Computed properties of Pb2InNbO6 (Pmm2)

Pb2InNbO6 was built from Pb2InVO6 (Pmm2; itself made from PbTiO3 by substitution) by replacing V by Nb.

The geometry is from rev-vdW-DF2 (VASP, 520 eV cutoff) under symmetry constraints. Single-point runs followed with the hybrid HSE06 (VASP) and r2SCAN+rVV10 (VASP).

Computing times, on virtual CPUs of a shared server
Method | k-points | One run
rev-vdW-DF2 (VASP) | 7×4×5 | 3.3 min on 2 CPUs
r2SCAN+rVV10 (VASP) | 7×4×5 | 5.2 min on 2 CPUs
HSE06 (VASP) | 4×2×3 | 5.1 min on 6 CPUs
One run is the wall time to compute the 10-atom cell from scratch, at fixed geometry with those k-points, plus any analysis of its bands, orbitals and charges, which differs between methods.

A machine-learned potential finds that this structure, once disturbed, distorts and gains at least 15 meV per atom. The HSE06 k-mesh misses a band edge, which was reached by a step of 0.25 eV along the rev-vdW-DF2 bands. Spin-orbit coupling is left out of the properties listed below, though the crystal holds Pb.

The crystal is orthorhombic (Pmm2). Its primitive cell in extended XYZ format, in Å:
10
Lattice="3.9088 0 0 0 7.9496 0 0 0 4.888" pbc="T T T"
O 1.954 5.845 2.595
O 0 0 2.651
O 1.954 0 4.746
O 1.954 2.104 2.595
O 0 3.975 2.449
O 1.954 3.975 0.194
Nb 1.954 3.975 1.993
In 1.954 0 1.912
Pb 0 6.15 4.167
Pb 0 1.799 4.167

Nb has 5 O at 1.80 to 2.01 Å; In has 5 O at 2.05 to 2.21 Å; Pb has 8 O at 2.35 to 3.06 Å.

Property | rev-vdW-DF2 | HSE06 | r2SCAN+rVV10
Band gap (eV) | 2.34 | 3.46 | 2.68
Formation energy (eV/atom) | −1.968 | n/a | n/a
Volume per atom (Å³) | 15.19 | n/a | n/a
Harmonic-mean electron mass (m_e) | 0.454 | n/a | 0.448
Harmonic-mean hole mass (m_e) | 0.74 | n/a | 0.74

In rev-vdW-DF2 the gap is indirect; the valence edge is mainly O p.